Relaxed structures: Ca2Zn7In

The amount of Ni in Ca2Zn7In was varied, by putting it in place of one Zn atom (site 3 of 5) in cells of 40, 20 and 10 atoms. In each cell the atoms and the lattice relaxed.

Ca2Zn7In (P-4m2), relaxed in PBEsol (doubtful: the k-mesh, or the interpolation on it, may be too coarse):
{"group": "P-4m2", "cell": {"a": 4.233, "c": 10.639}, "sites": [["Ca", "2g", 0, 0.5, 0.2401], ["In", "1d", 0, 0, 0.5], ["Zn", "1a", 0, 0, 0], ["Zn", "1b", 0.5, 0.5, 0], ["Zn", "1c", 0.5, 0.5, 0.5], ["Zn", "2g", 0, 0.5, 0.6486], ["Zn", "2g", 0, 0.5, 0.8751]]}

Ca2Zn7In (P-4m2), relaxed in HISS (doubtful: the k-mesh, or the interpolation on it, may be too coarse):
{"group": "P-4m2", "cell": {"a": 4.33, "c": 10.781}, "sites": [["Ca", "2g", 0, 0.5, 0.2414], ["In", "1d", 0, 0, 0.5], ["Zn", "1a", 0, 0, 0], ["Zn", "1b", 0.5, 0.5, 0], ["Zn", "1c", 0.5, 0.5, 0.5], ["Zn", "2g", 0, 0.5, 0.6472], ["Zn", "2g", 0, 0.5, 0.8759]]}

Ca2Zn7In (P-4m2), relaxed in HSE06 (doubtful: the k-mesh, or the interpolation on it, may be too coarse):
{"group": "P-4m2", "cell": {"a": 4.335, "c": 10.851}, "sites": [["Ca", "2g", 0, 0.5, 0.2416], ["In", "1d", 0, 0, 0.5], ["Zn", "1a", 0, 0, 0], ["Zn", "1b", 0.5, 0.5, 0], ["Zn", "1c", 0.5, 0.5, 0.5], ["Zn", "2g", 0, 0.5, 0.6474], ["Zn", "2g", 0, 0.5, 0.8749]]}

Ni substituting for Zn (site 3 of 5) in Ca2Zn7In (P-4m2), 3.57% Ni, relaxed in r2SCAN:
{"group": "I-4m2", "cell": {"a": 8.377, "c": 21.975}, "sites": [["Ca", "8i", 0, 0.2461, 0.3807], ["Ca", "8i", 0, 0.2479, 0.8784], ["In", "8h", 0.2421, 0.2579, 0.25], ["Ni", "2c", 0, 0.5, 0.25], ["Zn", "2a", 0, 0, 0], ["Zn", "2b", 0, 0, 0.5], ["Zn", "2d", 0, 0.5, 0.75], ["Zn", "4e", 0, 0, 0.2479], ["Zn", "4f", 0, 0.5, 0.5009], ["Zn", "8g", 0.2497, 0.2497, 0.5], ["Zn", "8i", 0, 0.2503, 0.064], ["Zn", "8i", 0, 0.2508, 0.5653], ["Zn", "8i", 0, 0.2509, 0.6774], ["Zn", "8i", 0, 0.2696, 0.1748]]}

Ni substituting for Zn (site 3 of 5) in Ca2Zn7In (P-4m2), 3.57% Ni, relaxed in PBEsol:
{"group": "I-4m2", "cell": {"a": 8.228, "c": 22.264}, "sites": [["Ca", "8i", 0, 0.2458, 0.3802], ["Ca", "8i", 0, 0.2473, 0.8779], ["In", "8h", 0.2413, 0.2587, 0.25], ["Ni", "2c", 0, 0.5, 0.25], ["Zn", "2a", 0, 0, 0], ["Zn", "2b", 0, 0, 0.5], ["Zn", "2d", 0, 0.5, 0.75], ["Zn", "4e", 0, 0, 0.247], ["Zn", "4f", 0, 0.5, 0.5009], ["Zn", "8g", 0.2493, 0.2493, 0.5], ["Zn", "8i", 0, 0.2504, 0.0655], ["Zn", "8i", 0, 0.2509, 0.677], ["Zn", "8i", 0, 0.2511, 0.567], ["Zn", "8i", 0, 0.2702, 0.174]]}

Ni substituting for Zn (site 3 of 5) in Ca2Zn7In (P-4m2), 3.57% Ni, relaxed in HSE06:
{"group": "I-4m2", "cell": {"a": 8.397, "c": 22.849}, "sites": [["Ca", "8i", 0, 0.2453, 0.3796], ["Ca", "8i", 0, 0.2477, 0.8765], ["In", "8h", 0.2395, 0.2605, 0.25], ["Ni", "2c", 0, 0.5, 0.25], ["Zn", "2a", 0, 0, 0], ["Zn", "2b", 0, 0, 0.5], ["Zn", "2d", 0, 0.5, 0.75], ["Zn", "4e", 0, 0, 0.2468], ["Zn", "4f", 0, 0.5, 0.5012], ["Zn", "8g", 0.2497, 0.2497, 0.5], ["Zn", "8i", 0, 0.2501, 0.678], ["Zn", "8i", 0, 0.2504, 0.0665], ["Zn", "8i", 0, 0.2514, 0.568], ["Zn", "8i", 0, 0.2724, 0.1746]]}

Ni substituting for Zn (site 3 of 5) in Ca2Zn7In (P-4m2), 7.14% Ni, relaxed in r2SCAN:
{"group": "I-42m", "cell": {"a": 5.903, "c": 21.939}, "sites": [["Ca", "8i", 0.2436, 0.2436, 0.6296], ["In", "4c", 0, 0.5, 0], ["Ni", "2a", 0, 0, 0], ["Zn", "2b", 0, 0, 0.5], ["Zn", "4d", 0, 0.5, 0.25], ["Zn", "4e", 0, 0, 0.2508], ["Zn", "8i", 0.228, 0.228, 0.9267], ["Zn", "8i", 0.2479, 0.2479, 0.815]]}

Ni substituting for Zn (site 3 of 5) in Ca2Zn7In (P-4m2), 7.14% Ni, relaxed in PBEsol:
{"group": "I-42m", "cell": {"a": 5.802, "c": 22.175}, "sites": [["Ca", "8i", 0.2422, 0.2422, 0.6292], ["In", "4c", 0, 0.5, 0], ["Ni", "2a", 0, 0, 0], ["Zn", "2b", 0, 0, 0.5], ["Zn", "4d", 0, 0.5, 0.25], ["Zn", "4e", 0, 0, 0.251], ["Zn", "8i", 0.2263, 0.2263, 0.926], ["Zn", "8i", 0.2468, 0.2468, 0.8163]]}

Ni substituting for Zn (site 3 of 5) in Ca2Zn7In (P-4m2), 7.14% Ni, relaxed in HSE06:
{"group": "I-42m", "cell": {"a": 5.851, "c": 23.218}, "sites": [["Ca", "8i", 0.2393, 0.2393, 0.6277], ["In", "4c", 0, 0.5, 0], ["Ni", "2a", 0, 0, 0], ["Zn", "2b", 0, 0, 0.5], ["Zn", "4d", 0, 0.5, 0.25], ["Zn", "4e", 0, 0, 0.2526], ["Zn", "8i", 0.2218, 0.2218, 0.9265], ["Zn", "8i", 0.2427, 0.2427, 0.8186]]}

Ni substituting for Zn (site 3 of 5) in Ca2Zn7In (P-4m2), 14.3% Ni, relaxed in r2SCAN (doubtful):
10
Lattice="4.149 0 0 0 4.149 0 0 0 10.8857" pbc="T T T"
Zn 0 0 0
Zn 2.074 2.074 0
Zn 2.074 0 1.426
Ca 0 2.074 2.648
Zn 2.074 0 3.883
In 0 0 5.443
Ni 2.074 2.074 5.443
Zn 0 2.074 7.003
Ca 2.074 0 8.237
Zn 0 2.074 9.46

Ni substituting for Zn (site 3 of 5) in Ca2Zn7In (P-4m2), 14.3% Ni, relaxed in PBEsol (doubtful: the k-mesh, or the interpolation on it, may be too coarse):
10
Lattice="4.0877 0 0 0 4.0877 0 0 0 10.9504" pbc="T T T"
Zn 0 0 0
Zn 2.044 2.044 0
Zn 2.044 0 1.458
Ca 0 2.044 2.677
Zn 2.044 0 3.894
In 0 0 5.475
Ni 2.044 2.044 5.475
Zn 0 2.044 7.056
Ca 2.044 0 8.274
Zn 0 2.044 9.492

Ni substituting for Zn (site 3 of 5) in Ca2Zn7In (P-4m2), 14.3% Ni, relaxed in HISS (doubtful: the k-mesh, or the interpolation on it, may be too coarse):
10
Lattice="4.208 0 0 0 4.208 0 0 0 10.9608" pbc="T T T"
Zn 0 0 0
Zn 2.104 2.104 0
Zn 2.104 0 1.451
Ca 0 2.104 2.688
Zn 2.104 0 3.938
In 0 0 5.48
Ni 2.104 2.104 5.48
Zn 0 2.104 7.022
Ca 2.104 0 8.272
Zn 0 2.104 9.509

Ni substituting for Zn (site 3 of 5) in Ca2Zn7In (P-4m2), 14.3% Ni, relaxed in HSE06 (doubtful: the k-mesh, or the interpolation on it, may be too coarse):
10
Lattice="4.2108 0 0 0 4.2108 0 0 0 11.0297" pbc="T T T"
Zn 0 0 0
Zn 2.105 2.105 0
Zn 2.105 0 1.471
Ca 0 2.105 2.714
Zn 2.105 0 3.96
In 0 0 5.515
Ni 2.105 2.105 5.515
Zn 0 2.105 7.069
Ca 2.105 0 8.316
Zn 0 2.105 9.559
